Relaxed structures: PtInAl

Films of PtInAl with (110) faces were cut to different thicknesses. Each has the bulk's composition, and bare surfaces. The in-plane lattice was held at the bulk's, and all atoms relaxed.

PtInAl (F-43m), relaxed in PBE (VASP):
{"group": "F-43m", "cell": {"a": 6.233}, "sites": [["Al", "4d", 0.25, 0.25, 0.75], ["In", "4c", 0.25, 0.25, 0.25], ["Pt", "4a", 0, 0, 0]]}

The (110) surface of PtInAl (F-43m), 4.4 Å film, relaxed in PBE (VASP):
6
Lattice="6.2327 0 0 0 4.4072 0 0 0 15.2016" pbc="T T F"
In 4.597 0 6.082
Pt 2.97 2.204 6.787
Al 1.782 0 6.959
Al 4.899 2.204 8.242
Pt 6.086 0 8.415
In 1.481 2.204 9.12

The (110) surface of PtInAl (F-43m), 6.6 Å film, relaxed in PBE (VASP):
9
Lattice="6.2327 0 0 0 4.4072 0 0 0 17.4032" pbc="T T F"
In 4.782 0 6.231
Pt 3.091 2.204 6.647
Al 1.718 0 6.757
Pt 6.064 0 8.702
In 1.368 2.204 8.702
Al 4.552 2.204 8.702
Al 1.718 0 10.646
Pt 3.091 2.204 10.757
In 4.782 0 11.172

The (110) surface of PtInAl (F-43m), 8.8 Å film, relaxed in PBE (VASP):
12
Lattice="6.2327 0 0 0 4.4072 0 0 0 19.6048" pbc="T T F"
In 4.725 0 6.212
Pt 3.1 2.204 6.663
Al 1.804 0 6.85
Pt 6.126 0 8.574
Al 4.603 2.204 8.668
In 1.457 2.204 8.833
In 4.573 0 10.772
Al 1.487 0 10.936
Pt 3.01 2.204 11.031
Al 4.92 2.204 12.755
Pt 6.217 0 12.942
In 1.608 2.204 13.393

The (110) surface of PtInAl (F-43m), 11.0 Å film, relaxed in PBE (VASP):
15
Lattice="6.2327 0 0 0 4.4072 0 0 0 21.8064" pbc="T T F"
In 4.756 0 6.243
Pt 3.121 2.204 6.653
Al 1.795 0 6.82
Pt 6.136 0 8.624
Al 4.604 2.204 8.704
In 1.447 2.204 8.778
Al 1.52 0 10.903
In 4.661 0 10.903
Pt 3.08 2.204 10.903
In 1.447 2.204 13.029
Al 4.604 2.204 13.102
Pt 6.136 0 13.182
Al 1.795 0 14.986
Pt 3.121 2.204 15.154
In 4.756 0 15.564
